Relaxed structures: LiN3

Films of LiN3 with (010) faces were cut to different thicknesses. Each has the bulk's composition, and bare surfaces. The in-plane lattice was held at the bulk's, and all atoms relaxed.

LiN3 (C2/m), relaxed in HSE06:
{"group": "C2/m", "cell": {"a": 5.615, "b": 3.342, "c": 4.908, "beta": 106.76}, "sites": [["Li", "2a", 0, 0, 0], ["N", "2d", 0, 0.5, 0.5], ["N", "4i", 0.1097, 0.5, 0.7406]]}

LiN3 (C2/m), relaxed in r2SCAN+rVV10:
{"group": "C2/m", "cell": {"a": 5.484, "b": 3.262, "c": 4.803, "beta": 104.16}, "sites": [["Li", "2a", 0, 0, 0], ["N", "2d", 0, 0.5, 0.5], ["N", "4i", 0.1179, 0.5, 0.7389]]}

The (010) surface of LiN3 (C2/m), 6.6 Å film, relaxed in HSE06:
16
Lattice="4.9114 -0.0989 0 -1.5201 5.4086 0 0 0 17.9309" pbc="T T F"
N 2.456 -0.049 6.398
N 3.371 0.671 6.406
N 0.021 4.638 6.406
Li -0.76 2.704 6.78
Li 0 0 7.719
N 0.745 1.985 8.026
N 1.696 2.655 8.024
N 2.646 3.325 8.026
N 2.456 -0.049 9.906
N 3.406 0.621 9.905
N -0.015 4.689 9.905
Li -0.76 2.704 10.212
Li 0 0 11.151
N 0.781 1.934 11.525
N 1.696 2.655 11.533
N 2.611 3.376 11.525

The (010) surface of LiN3 (C2/m), 6.6 Å film, relaxed in PBEsol:
16
Lattice="4.8388 -0.0135 0 -1.4049 5.3349 0 0 0 17.9309" pbc="T T F"
N 2.419 -0.007 6.474
N 3.331 0.739 6.481
N 0.103 4.582 6.481
Li -0.702 2.667 6.785
Li 0 0 7.914
N 0.748 1.996 8.121
N 1.717 2.661 8.119
N 2.686 3.325 8.121
N 2.419 -0.007 9.812
N 3.388 0.658 9.81
N 0.046 4.663 9.81
Li -0.702 2.667 10.017
Li 0 0 11.146
N 0.805 1.915 11.45
N 1.717 2.661 11.457
N 2.629 3.407 11.45

The (010) surface of LiN3 (C2/m), 6.6 Å film, relaxed in r2SCAN:
16
Lattice="4.8488 -0.0193 0 -1.4141 5.3576 0 0 0 17.9309" pbc="T T F"
N 2.424 -0.01 6.475
N 3.334 0.731 6.482
N 0.101 4.607 6.482
Li -0.707 2.679 6.784
Li 0 0 7.916
N 0.752 2.009 8.124
N 1.717 2.669 8.122
N 2.683 3.329 8.124
N 2.424 -0.01 9.808
N 3.39 0.65 9.807
N 0.045 4.688 9.807
Li -0.707 2.679 10.015
Li 0 0 11.147
N 0.808 1.929 11.449
N 2.627 3.41 11.449
N 1.717 2.669 11.456

The (010) surface of LiN3 (C2/m), 6.6 Å film, relaxed in r2SCAN+rVV10:
16
Lattice="4.8025 0.0173 0 -1.3605 5.3127 0 0 0 17.9309" pbc="T T F"
N 2.401 0.009 6.487
N 3.305 0.757 6.494
N 0.138 4.573 6.494
Li -0.68 2.656 6.777
Li 0 0 7.955
N 0.759 2 8.143
N 1.721 2.665 8.142
N 2.683 3.33 8.143
N 2.401 0.009 9.789
N 3.363 0.674 9.788
N 0.079 4.656 9.788
Li -0.68 2.656 9.976
Li 0 0 11.154
N 0.818 1.917 11.437
N 1.721 2.665 11.444
N 2.624 3.413 11.437

The (010) surface of LiN3 (C2/m), 8.2 Å film, relaxed in HSE06:
20
Lattice="4.9114 -0.0989 0 -1.5201 5.4086 0 0 0 19.5745" pbc="T T F"
N 2.456 -0.049 6.429
N 3.364 0.681 6.438
N 0.027 4.629 6.438
Li -0.76 2.704 6.722
Li 0 0 7.977
N 0.703 2.05 8.092
N 1.696 2.655 8.09
N 2.688 3.26 8.092
N 2.456 -0.049 9.787
N 3.444 0.566 9.787
Li -0.76 2.704 9.787
N -0.053 4.744 9.787
N 0.703 2.05 11.482
N 1.696 2.655 11.485
N 2.688 3.26 11.482
Li 0 0 11.598
Li -0.76 2.704 12.853
N 2.456 -0.049 13.146
N 3.364 0.681 13.137
N 0.027 4.629 13.137

The (010) surface of LiN3 (C2/m), 8.2 Å film, relaxed in PBEsol:
20
Lattice="4.8388 -0.0135 0 -1.4049 5.3349 0 0 0 19.5745" pbc="T T F"
N 2.419 -0.007 6.481
N 3.325 0.747 6.489
N 0.108 4.575 6.489
Li -0.702 2.667 6.742
Li 0 0 8.036
N 0.731 2.023 8.133
N 1.717 2.661 8.131
N 2.703 3.298 8.133
N 2.419 -0.007 9.787
N 3.411 0.628 9.787
Li -0.702 2.667 9.787
N 0.023 4.693 9.787
N 0.731 2.023 11.442
N 1.717 2.661 11.443
N 2.703 3.298 11.442
Li 0 0 11.538
Li -0.702 2.667 12.833
N 2.419 -0.007 13.093
N 3.325 0.747 13.085
N 0.108 4.575 13.085

The (010) surface of LiN3 (C2/m), 8.2 Å film, relaxed in r2SCAN:
20
Lattice="4.8488 -0.0193 0 -1.4141 5.3576 0 0 0 19.5745" pbc="T T F"
N 2.424 -0.01 6.48
N 3.328 0.738 6.488
N 0.106 4.6 6.488
Li -0.707 2.679 6.738
Li 0 0 8.035
N 0.736 2.035 8.134
N 1.717 2.669 8.133
N 2.699 3.304 8.134
N 2.424 -0.01 9.787
N 3.41 0.623 9.787
Li -0.707 2.679 9.787
N 0.024 4.715 9.787
N 0.736 2.035 11.441
N 1.717 2.669 11.442
N 2.699 3.304 11.441
Li 0 0 11.54
Li -0.707 2.679 12.836
N 2.424 -0.01 13.094
N 3.328 0.738 13.087
N 0.106 4.6 13.087

The (010) surface of LiN3 (C2/m), 8.2 Å film, relaxed in r2SCAN+rVV10:
20
Lattice="4.8025 0.0173 0 -1.3605 5.3127 0 0 0 19.5745" pbc="T T F"
N 2.401 0.009 6.499
N 3.3 0.762 6.506
N 0.142 4.568 6.506
Li -0.68 2.656 6.744
Li 0 0 8.055
N 0.748 2.017 8.15
N 1.721 2.665 8.15
N 2.694 3.313 8.15
N 2.401 0.009 9.787
N 3.38 0.653 9.787
Li -0.68 2.656 9.787
N 0.062 4.677 9.787
N 0.748 2.017 11.424
N 1.721 2.665 11.424
N 2.694 3.313 11.424
Li 0 0 11.519
Li -0.68 2.656 12.831
N 2.401 0.009 13.076
N 3.3 0.762 13.068
N 0.142 4.568 13.068

The (010) surface of LiN3 (C2/m), 9.9 Å film, relaxed in HSE06:
24
Lattice="4.9114 -0.0989 0 -1.5201 5.4086 0 0 0 21.2182" pbc="T T F"
N 2.456 -0.049 6.398
N 3.371 0.672 6.406
N 0.021 4.637 6.406
Li -0.76 2.704 6.722
Li 0 0 7.855
N 0.714 2.033 8.047
N 1.696 2.655 8.044
N 2.678 3.277 8.047
N 2.456 -0.049 9.784
N 3.45 0.555 9.783
N -0.059 4.754 9.783
Li -0.76 2.704 9.915
Li 0 0 11.303
N 0.701 2.05 11.435
N 1.696 2.655 11.434
N 2.69 3.26 11.435
N 2.456 -0.049 13.174
N 3.438 0.572 13.171
N -0.046 4.737 13.171
Li -0.76 2.704 13.363
Li 0 0 14.496
N 0.781 1.933 14.812
N 1.696 2.655 14.82
N 2.611 3.377 14.812

The (010) surface of LiN3 (C2/m), 9.9 Å film, relaxed in PBEsol:
24
Lattice="4.8388 -0.0135 0 -1.4049 5.3349 0 0 0 21.2182" pbc="T T F"
N 2.419 -0.007 6.476
N 3.328 0.743 6.484
N 0.106 4.578 6.484
Li -0.702 2.667 6.755
Li 0 0 7.989
N 0.734 2.017 8.128
N 1.717 2.661 8.126
N 2.699 3.304 8.128
N 2.419 -0.007 9.782
N 3.415 0.62 9.781
N 0.019 4.702 9.781
Li -0.702 2.667 9.867
Li 0 0 11.352
N 0.721 2.034 11.437
N 1.717 2.661 11.436
N 2.713 3.287 11.437
N 2.419 -0.007 13.092
N 3.402 0.637 13.09
N 0.032 4.684 13.09
Li -0.702 2.667 13.229
Li 0 0 14.463
N 0.808 1.911 14.735
N 1.717 2.661 14.742
N 2.626 3.411 14.735

The (010) surface of LiN3 (C2/m), 9.9 Å film, relaxed in r2SCAN:
24
Lattice="4.8488 -0.0193 0 -1.4141 5.3576 0 0 0 21.2182" pbc="T T F"
N 2.424 -0.01 6.475
N 3.331 0.735 6.482
N 0.104 4.604 6.482
Li -0.707 2.679 6.752
Li 0 0 7.987
N 0.739 2.028 8.129
N 1.717 2.669 8.127
N 2.695 3.31 8.129
N 2.424 -0.01 9.783
N 3.415 0.615 9.782
N 0.02 4.723 9.782
Li -0.707 2.679 9.87
Li 0 0 11.349
N 0.727 2.044 11.436
N 1.717 2.669 11.435
N 2.708 3.294 11.436
N 2.424 -0.01 13.091
N 3.402 0.631 13.09
N 0.032 4.707 13.09
Li -0.707 2.679 13.231
Li 0 0 14.466
N 0.811 1.925 14.736
N 1.717 2.669 14.743
N 2.624 3.413 14.736

The (010) surface of LiN3 (C2/m), 9.9 Å film, relaxed in r2SCAN+rVV10:
24
Lattice="4.8025 0.0173 0 -1.3605 5.3127 0 0 0 21.2182" pbc="T T F"
N 2.401 0.009 6.502
N 3.302 0.76 6.509
N 0.14 4.57 6.509
Li -0.68 2.656 6.764
Li 0 0 8.025
N 0.751 2.013 8.157
N 1.721 2.665 8.157
N 2.691 3.317 8.157
N 2.401 0.009 9.787
N 3.383 0.647 9.786
N 0.059 4.683 9.786
Li -0.68 2.656 9.861
Li 0 0 11.357
N 0.739 2.027 11.433
N 1.721 2.665 11.431
N 2.703 3.303 11.433
N 2.401 0.009 13.061
N 3.372 0.661 13.061
N 0.07 4.669 13.061
Li -0.68 2.656 13.193
Li 0 0 14.455
N 0.82 1.913 14.709
N 1.721 2.665 14.716
N 2.622 3.417 14.709

The (010) surface of LiN3 (C2/m), 11.5 Å film, relaxed in HSE06:
28
Lattice="4.9114 -0.0989 0 -1.5201 5.4086 0 0 0 22.8618" pbc="T T F"
N 2.456 -0.049 6.399
N 3.368 0.676 6.408
N 0.023 4.633 6.408
Li -0.76 2.704 6.704
Li 0 0 7.908
N 0.706 2.045 8.056
N 1.696 2.655 8.053
N 2.685 3.264 8.056
N 2.456 -0.049 9.763
N 3.455 0.549 9.763
Li -0.76 2.704 9.825
N -0.063 4.761 9.763
Li 0 0 11.431
N 0.681 2.085 11.431
N 1.696 2.655 11.431
N 2.71 3.225 11.431
Li -0.76 2.704 13.037
N 2.456 -0.049 13.099
N 3.455 0.549 13.099
N -0.063 4.761 13.099
N 0.706 2.045 14.806
N 1.696 2.655 14.809
N 2.685 3.264 14.806
Li 0 0 14.954
Li -0.76 2.704 16.158
N 2.456 -0.049 16.463
N 3.368 0.676 16.454
N 0.023 4.633 16.454

The (010) surface of LiN3 (C2/m), 11.5 Å film, relaxed in PBEsol:
28
Lattice="4.8388 -0.0135 0 -1.4049 5.3349 0 0 0 22.8618" pbc="T T F"
N 2.419 -0.007 6.475
N 3.327 0.745 6.483
N 0.107 4.576 6.483
Li -0.702 2.667 6.745
Li 0 0 8.008
N 0.732 2.02 8.127
N 1.717 2.661 8.125
N 2.701 3.301 8.127
N 2.419 -0.007 9.782
N 3.416 0.619 9.781
Li -0.702 2.667 9.827
N 0.018 4.702 9.781
Li 0 0 11.431
N 0.712 2.05 11.431
N 1.717 2.661 11.431
N 2.722 3.271 11.431
Li -0.702 2.667 13.035
N 2.419 -0.007 13.08
N 3.416 0.619 13.08
N 0.018 4.702 13.08
N 0.732 2.02 14.735
N 1.717 2.661 14.737
N 2.701 3.301 14.735
Li 0 0 14.854
Li -0.702 2.667 16.116
N 2.419 -0.007 16.387
N 3.327 0.745 16.379
N 0.107 4.576 16.379

The (010) surface of LiN3 (C2/m), 11.5 Å film, relaxed in r2SCAN:
28
Lattice="4.8488 -0.0193 0 -1.4141 5.3576 0 0 0 22.8618" pbc="T T F"
N 2.424 -0.01 6.476
N 3.33 0.736 6.483
N 0.104 4.603 6.483
Li -0.707 2.679 6.743
Li 0 0 8.007
N 0.737 2.032 8.128
N 1.717 2.669 8.127
N 2.698 3.307 8.128
N 2.424 -0.01 9.784
N 3.415 0.615 9.783
Li -0.707 2.679 9.829
N 0.019 4.723 9.783
Li 0 0 11.431
N 0.718 2.059 11.431
N 1.717 2.669 11.431
N 2.717 3.279 11.431
Li -0.707 2.679 13.033
N 2.424 -0.01 13.078
N 3.415 0.615 13.079
N 0.019 4.723 13.079
N 0.737 2.032 14.734
N 1.717 2.669 14.735
N 2.698 3.307 14.734
Li 0 0 14.854
Li -0.707 2.679 16.119
N 2.424 -0.01 16.386
N 3.33 0.736 16.378
N 0.104 4.603 16.378

The (010) surface of LiN3 (C2/m), 11.5 Å film, relaxed in r2SCAN+rVV10:
28
Lattice="4.8025 0.0173 0 -1.3605 5.3127 0 0 0 22.8618" pbc="T T F"
N 2.401 0.009 6.509
N 3.301 0.761 6.516
N 0.141 4.569 6.516
Li -0.68 2.656 6.763
Li 0 0 8.046
N 0.749 2.015 8.161
N 1.721 2.665 8.161
N 2.693 3.315 8.161
N 2.401 0.009 9.794
N 3.384 0.647 9.793
Li -0.68 2.656 9.834
N 0.059 4.683 9.793
Li 0 0 11.431
N 0.733 2.037 11.431
N 1.721 2.665 11.431
N 2.709 3.293 11.431
Li -0.68 2.656 13.028
N 2.401 0.009 13.068
N 3.384 0.647 13.069
N 0.059 4.683 13.069
N 0.749 2.015 14.701
N 1.721 2.665 14.701
N 2.693 3.315 14.701
Li 0 0 14.816
Li -0.68 2.656 16.099
N 3.301 0.761 16.345
N 0.141 4.569 16.345
N 2.401 0.009 16.353
